Relaxed structures: RuAg

In RuAg, every Ag atom was replaced by Rh or Ir. Each began in the structure of RuAg, and the atoms and the lattice relaxed within its symmetry.

RuRh (Cmmm), unstable to distortion according to a learned potential, relaxed in PBEsol (Quantum ESPRESSO):
{"group": "Cmmm", "cell": {"a": 2.656, "b": 4.534, "c": 4.592}, "sites": [["Rh", "2c", 0, 0.5, 0.5], ["Ru", "2a", 0, 0, 0]]}

RuIr (Cmmm), spin-polarized, unstable to distortion according to a learned potential, relaxed in PBEsol (Quantum ESPRESSO):
{"group": "Cmmm", "cell": {"a": 2.672, "b": 4.601, "c": 4.615}, "sites": [["Ir", "2c", 0, 0.5, 0.5], ["Ru", "2a", 0, 0, 0]]}

RuRh (Cmmm), held on the lattice of RuAg, spin-polarized, relaxed in PBEsol (Quantum ESPRESSO):
{"group": "Cmmm", "cell": {"a": 2.756, "b": 4.566, "c": 4.814}, "sites": [["Rh", "2c", 0, 0.5, 0.5], ["Ru", "2a", 0, 0, 0]]}
